Computed properties of In3GaSe4 (Cm)

The starting structure is that of InSe (R3m), with 1/4 of the In replaced by Ga in one ordered arrangement.

How was it computed?
VASP relaxed the cell in PBE+D3(BJ), with PBE PAW potentials (Ga_d, Se, In_d), a 450 eV cutoff, Gaussian smearing of 0.02 eV. That geometry also served for the hybrid HSE06@PBE (GPAW). A copy was also relaxed with the machine-learned potential SevenNet-0+D3(BJ).

Computing times, on virtual CPUs of a shared server
Method | k-points | One run
PBE+D3(BJ) (VASP) | 6×4×6 | not given
HSE06@PBE (GPAW) | 4×2×4 | 5.9 min on 2 CPUs
SevenNet-0+D3(BJ) | n/a | under 1 s on 1 CPU
One run is the wall time to compute the 8-atom cell from scratch, at fixed geometry with those k-points, plus any analysis of its bands, orbitals and charges, which differs between methods.

Where are the atoms?
The crystal is monoclinic, Cm (No. 8), with a = 16.620 Å, b = 3.965 Å, c = 6.886 Å, β = 97.9°. Its sites are Ga 2a (0.5012, 0, 0.496); Se 2a (0.0695, 0, 0.676), 2a (0.7580, 0, 0.580), 2a (0.5763, 0, 0.207), 2a (0.2525, 0, 0.090); In 2a (0.8304, 0, 0.945), 2a (0.9987, 0, 0.003), 2a (0.3405, 0, 0.444).

What does the calculation predict?
Band gap (eV): PBE+D3(BJ) gives 0.31, HSE06@PBE gives 0.90
Formation energy (eV/atom): PBE+D3(BJ) gives −0.483, SevenNet-0+D3(BJ) gives −0.510
Volume per atom (Å³): PBE+D3(BJ) gives 28.09, SevenNet-0+D3(BJ) gives 28.55
Bulk modulus (GPa): SevenNet-0+D3(BJ) gives 32
Harmonic-mean electron mass (m_e): PBE+D3(BJ) gives 0.071
Harmonic-mean hole mass (m_e): PBE+D3(BJ) gives 0.11

In PBE+D3(BJ) the gap is direct; the valence edge is mainly Se p; the conduction edge is mainly In s, Se s, Se p and Ga s.

What is known of its stability?
At 0 K, SevenNet-0+D3(BJ) finds no imaginary vibration in a supercell of 32 atoms.